Relaxed structures: Pt2Ni2SiGe3

A uniaxial stress strained Pt2Ni2SiGe3 along [010]. Positive strain is tensile. Indices refer to the conventional cell of the ordered crystal (Pm). The atoms and the rest of the lattice relaxed, so that the only stress is the imposed one.

Pt2Ni2SiGe3 (Pm), relaxed in PBE (VASP):
{"group": "Pm", "cell": {"a": 5.531, "b": 3.613, "c": 6.031, "beta": 90.52}, "sites": [["Ge", "1a", 0.1797, 0, 0.5905], ["Ge", "1b", 0.3217, 0.5, 0.0912], ["Ge", "1b", 0.8105, 0.5, 0.4106], ["Ni", "1a", 0.5021, 0, 0.3056], ["Ni", "1b", 0.9945, 0.5, 0.81], ["Pt", "1a", 0.9986, 0, 0.1789], ["Pt", "1b", 0.505, 0.5, 0.7006], ["Si", "1a", 0.688, 0, 0.9125]]}

Pt2Ni2SiGe3 (Pm), +1.2% uniaxial strain along [010], relaxed in PBE (VASP):
{"group": "Pm", "cell": {"a": 5.504, "b": 3.657, "c": 6.006, "beta": 90.53}, "sites": [["Ge", "1a", 0.1799, 0, 0.5924], ["Ge", "1b", 0.3214, 0.5, 0.0933], ["Ge", "1b", 0.8104, 0.5, 0.4085], ["Ni", "1a", 0.5021, 0, 0.3054], ["Ni", "1b", 0.9948, 0.5, 0.8098], ["Pt", "1a", 0.9988, 0, 0.1792], ["Pt", "1b", 0.5048, 0.5, 0.7011], ["Si", "1a", 0.6879, 0, 0.9103]]}

Pt2Ni2SiGe3 (Pm), +2.4% uniaxial strain along [010], relaxed in PBE (VASP):
{"group": "Pm", "cell": {"a": 5.478, "b": 3.7, "c": 5.978, "beta": 90.54}, "sites": [["Ge", "1a", 0.18, 0, 0.5945], ["Ge", "1b", 0.3211, 0.5, 0.0956], ["Ge", "1b", 0.8103, 0.5, 0.4062], ["Ni", "1a", 0.5021, 0, 0.3053], ["Ni", "1b", 0.9951, 0.5, 0.8096], ["Pt", "1a", 0.999, 0, 0.1794], ["Pt", "1b", 0.5045, 0.5, 0.7016], ["Si", "1a", 0.6878, 0, 0.9079]]}

Pt2Ni2SiGe3 (Pm), +3.6% uniaxial strain along [010], relaxed in PBE (VASP):
{"group": "Pm", "cell": {"a": 5.452, "b": 3.744, "c": 5.953, "beta": 90.55}, "sites": [["Ge", "1a", 0.1802, 0, 0.5967], ["Ge", "1b", 0.3208, 0.5, 0.0979], ["Ge", "1b", 0.8101, 0.5, 0.4037], ["Ni", "1a", 0.5021, 0, 0.3051], ["Ni", "1b", 0.9953, 0.5, 0.8094], ["Pt", "1a", 0.9991, 0, 0.1798], ["Pt", "1b", 0.5043, 0.5, 0.702], ["Si", "1a", 0.688, 0, 0.9054]]}

Pt2Ni2SiGe3 (Pm), +3.6% uniaxial strain along [010], other dimensions held, relaxed in PBE (VASP):
{"group": "Pm", "cell": {"a": 5.531, "b": 3.744, "c": 6.031, "beta": 90.52}, "sites": [["Ge", "1a", 0.1834, 0, 0.5946], ["Ge", "1b", 0.3175, 0.5, 0.0956], ["Ge", "1b", 0.8082, 0.5, 0.4056], ["Ni", "1a", 0.5001, 0, 0.3031], ["Ni", "1b", 0.997, 0.5, 0.8084], ["Pt", "1a", 0.9964, 0, 0.1808], ["Pt", "1b", 0.5074, 0.5, 0.7045], ["Si", "1a", 0.6898, 0, 0.9074]]}
